Computed properties of TaWNb (P3m1)

This crystal was built from TaWMo (P3m1; itself made from W by substitution) by replacing Mo by Nb.

Method
We optimised the atoms and lattice with plane-wave PBE in VASP, keeping the symmetry. We then ran r2SCAN (VASP) on the result. For comparison we relaxed it with the machine-learned potential PET-OMat-S.

Computing times, on virtual CPUs of a shared server
Method | k-points | One run
PBE (VASP) | 14×14×6 | 74 s on 1 CPU
r2SCAN (VASP) | 14×14×6 | 7.3 min on 1 CPU
PET-OMat-S | n/a | under 1 s on 1 CPU
One run is the wall time to compute the 3-atom cell from scratch, at fixed geometry with those k-points, plus any analysis of its bands, orbitals and charges, which differs between methods.

A machine-learned potential finds that this structure, once disturbed, distorts and gains at least 329 meV per atom. The density of states is a broadened average over interpolated bands, and can be 20% or more from the value at the Fermi level itself. The Fermi velocity is from interpolated bands, which at times puts it 10 to 20% too low.

Structure
The crystal is trigonal (P3m1). Its primitive cell in POSCAR format:
TaWNb
1.0
3.096 0 0
-1.548 2.6812 0
0 0 6.4899
Nb Ta W
1 1 1
Direct
0 0 0.0107
0.6667 0.3333 0.6568
0.3333 0.6667 0.3324

Properties
Formation energy (eV/atom): PBE gives 0.311, PET-OMat-S gives 0.306
Volume per atom (Å³): PBE gives 17.96, PET-OMat-S gives 18.04
Density of states at E_F (states/eV per atom): PBE gives 0.98, r2SCAN gives 0.89
Mean Fermi velocity (10⁵ m/s): PBE gives 5.0, r2SCAN gives 5.4

It has no band gap in PBE, and the states at the Fermi level are mainly Nb d, Ta d and W d.

Stability
At 0 K, PET-OMat-S finds almost no stiffness against one strain. In PBE it is unstable against its elements.